Relaxed structures: TiSbSe4

One point defect at a time was put into a sheet of TiSbSe4: Se vacancy (next to 2 Sb and 1 Ti); Se vacancy (next to 1 Sb and 2 Ti); Sb vacancy. The perfect cell has 36 atoms. Its lattice was held, and the atoms relaxed.

A sheet of TiSbSe4, relaxed in PBEsol:
36
Lattice="-6.6223 10.7857 0 -6.6223 -10.7857 0 0 0 16.1749" pbc="T T F"
Se -4.621 -7.19 6.51
Se -4.621 -3.595 6.51
Se -11.243 0 6.51
Se -4.621 0 6.51
Se -4.621 3.595 6.51
Se -4.621 7.19 6.51
Se -7.647 -8.988 6.576
Se -7.647 -5.393 6.576
Se -7.647 -1.798 6.576
Se -7.647 1.798 6.576
Se -7.647 5.393 6.576
Se -7.647 8.988 6.576
Ti -6.622 -7.19 8.087
Sb -3.311 -5.393 8.087
Ti -6.622 -3.595 8.087
Sb -9.933 -1.798 8.087
Sb -3.311 -1.798 8.087
Ti -6.622 0 8.087
Ti 0 0 8.087
Sb -9.933 1.798 8.087
Sb -3.311 1.798 8.087
Ti -6.622 3.595 8.087
Sb -3.311 5.393 8.087
Ti -6.622 7.19 8.087
Se -5.597 -8.988 9.599
Se -5.597 -5.393 9.599
Se -5.597 -1.798 9.599
Se -5.597 1.798 9.599
Se -5.597 5.393 9.599
Se -5.597 8.988 9.599
Se -8.624 -7.19 9.665
Se -8.624 -3.595 9.665
Se -8.624 0 9.665
Se -2.002 0 9.665
Se -8.624 3.595 9.665
Se -8.624 7.19 9.665

A sheet of TiSbSe4, relaxed in r2SCAN:
36
Lattice="-6.6232 11.1218 0 -6.6232 -11.1218 0 0 0 16.1749" pbc="T T F"
Se -4.576 -7.415 6.53
Se -4.576 -3.707 6.53
Se -11.199 0 6.53
Se -4.576 0 6.53
Se -4.576 3.707 6.53
Se -4.576 7.415 6.53
Se -7.656 -9.268 6.597
Se -7.656 -5.561 6.597
Se -7.656 -1.854 6.597
Se -7.656 1.854 6.597
Se -7.656 5.561 6.597
Se -7.656 9.268 6.597
Ti -6.623 -7.415 8.087
Sb -3.312 -5.561 8.087
Ti -6.623 -3.707 8.087
Sb -9.935 -1.854 8.087
Sb -3.312 -1.854 8.087
Ti -6.623 0 8.087
Ti 0 0 8.087
Sb -9.935 1.854 8.087
Sb -3.312 1.854 8.087
Ti -6.623 3.707 8.087
Sb -3.312 5.561 8.087
Ti -6.623 7.415 8.087
Se -5.591 -9.268 9.578
Se -8.671 -7.415 9.645
Se -5.591 -5.561 9.578
Se -8.671 -3.707 9.645
Se -5.591 -1.854 9.578
Se -8.671 0 9.645
Se -2.048 0 9.645
Se -5.591 1.854 9.578
Se -8.671 3.707 9.645
Se -5.591 5.561 9.578
Se -8.671 7.415 9.645
Se -5.591 9.268 9.578

A neutral Se vacancy (next to 2 Sb and 1 Ti) in a sheet of TiSbSe4, 36-atom cell, relaxed in PBEsol:
35
Lattice="-6.6223 10.7857 0 -6.6223 -10.7857 0 0 0 16.1749" pbc="T T F"
Se -4.425 0 6.213
Se -11.408 0 6.438
Se -4.616 -3.709 6.525
Se -4.616 3.709 6.525
Se -7.596 -8.952 6.594
Se -7.665 -5.436 6.627
Se -7.716 -1.775 6.561
Se -7.716 1.775 6.561
Se -7.665 5.436 6.627
Se -7.596 8.952 6.594
Se -4.533 -7.305 6.654
Se -4.533 7.305 6.654
Ti -6.304 0 7.663
Ti -6.682 -3.586 8.022
Sb -3.276 -1.853 7.991
Sb -3.276 1.853 7.991
Ti -6.682 3.586 8.022
Ti -13.224 0 8.101
Ti -6.617 -7.202 8.225
Sb -9.924 -5.358 8.204
Sb -9.983 -1.694 8.16
Sb -9.983 1.694 8.16
Sb -9.924 5.358 8.204
Ti -6.617 7.202 8.225
Se -5.625 -1.703 9.419
Se -5.625 1.703 9.419
Se -5.628 -5.363 9.635
Se -2.109 0 9.556
Se -5.628 5.363 9.635
Se -5.686 -9.038 9.702
Se -8.661 -7.256 9.723
Se -8.573 -3.505 9.699
Se -8.573 3.505 9.699
Se -8.661 7.256 9.723
Se -5.686 9.038 9.702

A neutral Se vacancy (next to 2 Sb and 1 Ti) in a sheet of TiSbSe4, 36-atom cell, relaxed in r2SCAN:
35
Lattice="-6.6232 11.1218 0 -6.6232 -11.1218 0 0 0 16.1749" pbc="T T F"
Se -4.416 0 6.311
Se -4.573 -3.829 6.538
Se -7.669 -1.854 6.48
Se -11.352 0 6.47
Se -7.669 1.854 6.48
Se -4.573 3.829 6.538
Se -4.493 -7.48 6.636
Se -7.705 -5.61 6.644
Se -7.705 5.61 6.644
Se -4.493 7.48 6.636
Se -7.613 -9.23 6.658
Se -7.613 9.23 6.658
Ti -6.355 0 7.646
Ti -6.659 -3.677 7.972
Ti -6.659 3.677 7.972
Sb -3.295 -1.889 8.142
Sb -9.967 -1.797 8.054
Ti -0.011 0 8.122
Sb -9.967 1.797 8.054
Sb -3.295 1.889 8.142
Sb -9.911 -5.552 8.169
Sb -9.911 5.552 8.169
Ti -6.625 -7.515 8.252
Ti -6.625 7.515 8.252
Se -5.766 -1.751 9.431
Se -5.766 1.751 9.431
Se -5.561 -5.531 9.577
Se -8.609 -3.716 9.63
Se -8.609 3.716 9.63
Se -5.561 5.531 9.577
Se -5.66 -9.309 9.69
Se -8.685 -7.391 9.746
Se -2.103 0 9.667
Se -8.685 7.391 9.746
Se -5.66 9.309 9.69

A neutral Se vacancy (next to 1 Sb and 2 Ti) in a sheet of TiSbSe4, 36-atom cell, relaxed in PBEsol:
35
Lattice="-6.6223 10.7857 0 -6.6223 -10.7857 0 0 0 16.1749" pbc="T T F"
Se -7.768 -5.16 6.423
Se -7.768 8.755 6.423
Se -4.616 -7.231 6.502
Se -4.636 -3.543 6.526
Se -11.239 0.04 6.502
Se -4.636 7.138 6.526
Se -7.576 -8.988 6.622
Se -7.62 -1.724 6.624
Se -4.635 0.033 6.62
Se -7.636 1.798 6.641
Se -4.635 3.563 6.62
Se -7.62 5.319 6.624
Ti -6.756 -6.866 7.713
Ti -6.756 10.461 7.713
Sb -3.344 -5.38 8.065
Ti -6.615 -3.463 8.121
Sb -9.966 -1.81 8.065
Sb -3.326 -1.803 8.142
Sb -9.785 1.798 8.086
Sb -3.245 1.798 8.142
Sb -3.326 5.398 8.142
Ti -6.615 7.058 8.121
Ti -6.623 0.021 8.256
Ti -6.623 3.574 8.256
Se -5.672 -5.494 9.481
Se -5.672 9.089 9.481
Se -8.436 -7.18 9.592
Se -1.814 -0.01 9.592
Se -8.628 -3.563 9.668
Se -5.582 -1.835 9.692
Se -8.63 -0.043 9.743
Se -5.531 1.798 9.7
Se -8.63 3.638 9.743
Se -5.582 5.43 9.692
Se -8.628 7.158 9.668

A neutral Se vacancy (next to 1 Sb and 2 Ti) in a sheet of TiSbSe4, 36-atom cell, relaxed in r2SCAN:
35
Lattice="-6.6232 11.1218 0 -6.6232 -11.1218 0 0 0 16.1749" pbc="T T F"
Se -7.739 -5.348 6.413
Se -7.739 9.055 6.413
Se -4.584 -7.459 6.532
Se -4.604 -3.673 6.531
Se -11.207 0.044 6.532
Se -4.604 7.38 6.531
Se -7.56 -9.268 6.629
Se -7.614 -1.781 6.639
Se -4.608 0.045 6.61
Se -4.608 3.662 6.61
Se -7.614 5.488 6.639
Se -7.741 1.854 6.725
Ti -6.741 -7.079 7.706
Ti -6.741 10.786 7.706
Sb -3.337 -5.554 8.068
Ti -6.619 -3.583 8.117
Sb -9.96 -1.86 8.068
Sb -3.337 -1.858 8.097
Sb -3.243 1.854 8.098
Sb -3.337 5.565 8.097
Ti -6.619 7.29 8.117
Sb -9.848 1.854 8.224
Ti -6.652 0.012 8.273
Ti -6.652 3.696 8.273
Se -5.679 -5.657 9.473
Se -5.679 9.364 9.473
Se -8.496 -7.426 9.552
Se -8.654 -3.704 9.634
Se -1.873 0.011 9.552
Se -8.654 7.411 9.634
Se -5.564 -1.902 9.662
Se -5.5 1.854 9.663
Se -5.564 5.61 9.662
Se -8.614 -0.072 9.787
Se -8.615 3.779 9.787

A neutral Sb vacancy in a sheet of TiSbSe4, 36-atom cell, relaxed in PBEsol:
35
Lattice="-6.6223 10.7857 0 -6.6223 -10.7857 0 0 0 16.1749" pbc="T T F"
Se -1.139 1.812 6.449
Se -7.735 8.944 6.354
Se -11.036 0.228 6.502
Se -5.152 0.22 6.464
Se -7.671 5.218 6.515
Se -4.537 7.25 6.458
Se -4.668 -7.434 6.637
Se -7.663 -5.294 6.649
Se -4.682 -3.574 6.641
Se -7.125 1.574 6.575
Se -4.517 3.652 6.589
Se -7.587 -1.816 6.8
Ti -13.105 -0.014 7.646
Ti -6.698 7.222 7.782
Ti -6.653 -7.143 7.973
Sb -9.939 -5.292 8.086
Sb -3.317 -1.898 8.086
Sb -9.939 -1.619 8.086
Sb -3.317 1.793 8.086
Sb -9.939 5.104 8.086
Ti -6.602 3.643 8.198
Ti -6.558 -3.563 8.389
Ti -6.773 -0.014 8.525
Se -5.668 8.97 9.371
Se -8.587 3.352 9.534
Se -5.592 5.491 9.522
Se -8.573 7.212 9.53
Se -6.13 -9.212 9.596
Se -8.738 -7.133 9.582
Se -5.585 -5.568 9.656
Se -8.718 -3.536 9.713
Se -8.842 0.228 9.669
Se -1.482 0.22 9.707
Se -5.494 1.812 9.722
Se -5.52 -1.842 9.817

A neutral Sb vacancy in a sheet of TiSbSe4, 36-atom cell, relaxed in r2SCAN:
35
Lattice="-6.6232 11.1218 0 -6.6232 -11.1218 0 0 0 16.1749" pbc="T T F"
Se -5.13 0.339 6.4
Se -7.684 9.205 6.413
Se -11.051 0.117 6.508
Se -7.118 1.628 6.544
Se -1.106 1.85 6.47
Se -4.518 7.44 6.492
Se -4.648 -7.596 6.624
Se -7.694 -5.488 6.628
Se -4.628 -3.689 6.604
Se -4.48 3.804 6.596
Se -7.654 5.419 6.563
Se -7.625 -1.876 6.757
Ti -13.092 -0.033 7.711
Ti -6.649 -7.37 7.948
Ti -6.7 7.46 7.875
Sb -9.94 -5.456 8.086
Sb -3.317 -2.019 8.086
Sb -9.94 -1.712 8.086
Sb -3.317 1.911 8.086
Sb -9.94 5.251 8.086
Ti -6.608 3.752 8.223
Ti -6.557 -3.662 8.296
Ti -6.788 -0.033 8.46
Se -5.632 9.246 9.414
Se -8.609 3.525 9.547
Se -5.564 5.634 9.543
Se -6.14 -9.494 9.627
Se -8.777 -7.318 9.575
Se -5.603 -5.703 9.608
Se -8.629 7.433 9.567
Se -8.74 -3.682 9.679
Se -8.83 0.117 9.663
Se -5.528 1.85 9.701
Se -5.574 -1.917 9.758
Se -1.504 0.339 9.771
